Trigonal Li3VNi3O8 from first principles

This crystal was modelled from Li3FeNi3O8 (R-3m) by replacing Fe by Ru, then replacing Ru by V.

How was it computed?
We optimised the atoms and lattice with plane-wave PBE in VASP, keeping the symmetry. For comparison we relaxed it with the machine-learned potential PET-OMat-S and r2SCAN+rVV10 (VASP).

Computing times, on virtual CPUs of a shared server
Method | k-points | One run
PBE (VASP) | 7×7×7 | 4 min on 6 CPUs
r2SCAN+rVV10 (VASP) | 7×7×7 | 8.8 min on 16 CPUs
PET-OMat-S | n/a | under 1 s on 1 CPU
One run is the wall time to compute the 15-atom cell from scratch, at fixed geometry with those k-points, plus any analysis of its bands, orbitals and charges, which differs between methods.

A machine-learned potential finds that this structure, once disturbed, distorts and gains at least 12 meV per atom. The density of states is a broadened average over interpolated bands, and can be 20% or more from the value at the Fermi level itself. PBE often misses the gap of magnetic compounds like this one. Bulk Li3VNi3O8 was computed with parallel spins. At its relaxed geometry under PBE, the lower of two antiparallel starts ends within 15 meV per magnetic atom, so the true order is left open.

Where are the atoms?
The crystal is trigonal, R-3m (No. 166, hexagonal axes), with a = 5.793 Å, c = 14.535 Å. Its sites are Li 9d (0, 1/2, 1/2); O 6c (0, 0, 0.2638), 18h (0.1566, 0.3132, 0.0732); V 3a (0, 0, 0); Ni 9e (0, 1/2, 0).

What does the calculation predict?
Formation energy (eV/atom): PBE gives −1.501
Spin moment per atom (μB): PBE gives 0.27, r2SCAN+rVV10 gives 0.27
Volume per atom (Å³): PBE gives 9.39, PET-OMat-S gives 9.61, r2SCAN+rVV10 gives 8.99
Density of states within 0.4 eV of E_F (states/eV per atom): PBE gives 0.40, r2SCAN+rVV10 gives 0.35

It has no band gap in PBE, and the states at the Fermi level are mainly Ni d and O p.

What is known of its stability?
At 0 K, PET-OMat-S finds it unstable, with imaginary vibration at the zone centre (down to 202i cm⁻¹).